Relaxed structures: Cu2ZnSnO4

In Cu2ZnSnO4, every Cu atom was replaced by Ag, In or Au. Each began in the structure of Cu2ZnSnO4, and the atoms and the lattice relaxed within its symmetry.

Au2ZnSnO4 (P-3m1), unstable to distortion according to a learned potential, relaxed in PBEsol (GPAW) (doubtful):
{"group": "P-3m1", "cell": {"a": 3.201, "c": 12.507}, "sites": [["Au", "2d", "1/3", "2/3", 0.2616], ["O", "2d", "1/3", "2/3", 0.0861], ["O", "2d", "1/3", "2/3", 0.4211], ["Sn", "1a", 0, 0, 0], ["Zn", "1b", 0, 0, 0.5]]}
